Relaxed structures: SnO2

In SnO2, one Sn atom in 8 was replaced by B, Y or Lu. All runs used one cell of 24 atoms, in which the atoms and the lattice relaxed.

Y substituting for Sn in SnO2 (Pa-3), 1 in 8, spin-polarized, relaxed in r2SCAN:
{"group": "R-3", "cell": {"a": 7.377, "c": 17.47}, "sites": [["O", "6c", 0, 0, 0.1614], ["O", "6c", 0, 0, 0.3336], ["O", "18f", 0.0333, 0.2684, 0.4435], ["O", "18f", 0.0366, 0.4258, 0.6087], ["Sn", "3b", 0, 0, 0.5], ["Sn", "9d", 0, 0.5, 0.5], ["Sn", "9e", 0, 0.5, 0], ["Y", "3a", 0, 0, 0]]}

Y substituting for Sn in SnO2 (Pa-3), 1 in 8, spin-polarized, relaxed in PBEsol:
{"group": "R-3", "cell": {"a": 7.385, "c": 17.499}, "sites": [["O", "6c", 0, 0, 0.1605], ["O", "6c", 0, 0, 0.3336], ["O", "18f", 0.0335, 0.2685, 0.4435], ["O", "18f", 0.0377, 0.4275, 0.6091], ["Sn", "3b", 0, 0, 0.5], ["Sn", "9d", 0, 0.5, 0.5], ["Sn", "9e", 0, 0.5, 0], ["Y", "3a", 0, 0, 0]]}

Lu substituting for Sn in SnO2 (Pa-3), 1 in 8, spin-polarized, relaxed in r2SCAN:
{"group": "R-3", "cell": {"a": 7.334, "c": 17.505}, "sites": [["Lu", "3a", 0, 0, 0], ["O", "6c", 0, 0, 0.163], ["O", "6c", 0, 0, 0.332], ["O", "18f", 0.0355, 0.2691, 0.4435], ["O", "18f", 0.0426, 0.4287, 0.6091], ["Sn", "3b", 0, 0, 0.5], ["Sn", "9d", 0, 0.5, 0.5], ["Sn", "9e", 0, 0.5, 0]]}

Lu substituting for Sn in SnO2 (Pa-3), 1 in 8, spin-polarized, relaxed in PBEsol:
{"group": "R-3", "cell": {"a": 7.347, "c": 17.529}, "sites": [["Lu", "3a", 0, 0, 0], ["O", "6c", 0, 0, 0.1623], ["O", "6c", 0, 0, 0.3321], ["O", "18f", 0.0356, 0.2691, 0.4435], ["O", "18f", 0.0433, 0.43, 0.6094], ["Sn", "3b", 0, 0, 0.5], ["Sn", "9d", 0, 0.5, 0.5], ["Sn", "9e", 0, 0.5, 0]]}
